Crystal record: LaFeAl2O6 (I-42m)

LaFeAl2O6 was derived from LaYAl2O6 (I-42m; itself made from LaAlO3 by substitution) by replacing Y by Fe.

How was it computed?
Structure relaxed by PBEsol in our DFT code. Also run on that structure: SCAN (VASP). Relaxed separately: the machine-learned potential CHGNet 0.3.0.

Computing times, on virtual CPUs of a shared Intel Xeon (Granite Rapids) server
Method | k-points | One run
PBEsol (our DFT code) | 6×6×6 | 82 s on 1 CPU
SCAN (VASP) | 6×6×6 | not given
CHGNet 0.3.0 | n/a | under 1 s on 1 CPU
One run is the wall time to compute the 10-atom cell from scratch, at fixed geometry with those k-points, plus any analysis of its bands, orbitals and charges, which differs between methods.

A machine-learned potential finds that this structure, once disturbed, distorts and gains at least 72 meV per atom. Bulk LaFeAl2O6 was computed with parallel spins. At its relaxed geometry under PBEsol, the lower of two antiparallel starts ends about 50 meV per magnetic atom lower, so the moment, gap and stability given are not the ground state's.

What does the calculation predict?
Property | Method and value
Band gap (eV) | PBEsol gives 0.57, SCAN gives 0.90
Formation energy (eV/atom) | PBEsol gives −2.601
Spin moment per atom (μB) | PBEsol gives 0.50, SCAN gives 0.50
Volume per atom (Å³) | PBEsol gives 9.98, CHGNet 0.3.0 gives 10.34
Harmonic-mean electron mass (m_e) | PBEsol gives 1.968

In PBEsol the valence edge is mainly O p; the conduction edge is mainly Fe d. In VASP, PBEsol gives a band gap of 0.48 eV.

What is known of its stability?
At 0 K, PBEsol finds it unstable in this magnetic order.

Where are the atoms?
The crystal is tetragonal (I-42m). Its primitive cell in fractional coordinates:
a, b, c = 5.206, 5.206, 5.206 Å; α, β, γ = 119.96°, 119.96°, 90.07°
O 0.6014 0.6014 0.6385
O 0.9629 0.9629 0.3615
O 0.0371 0.3986 0
O 0.3986 0.0371 0
O 0.5 0 0.5
O 0 0.5 0.5
Al 0.75 0.25 0.5
Al 0.25 0.75 0.5
Fe 0 0 0
La 0.5 0.5 0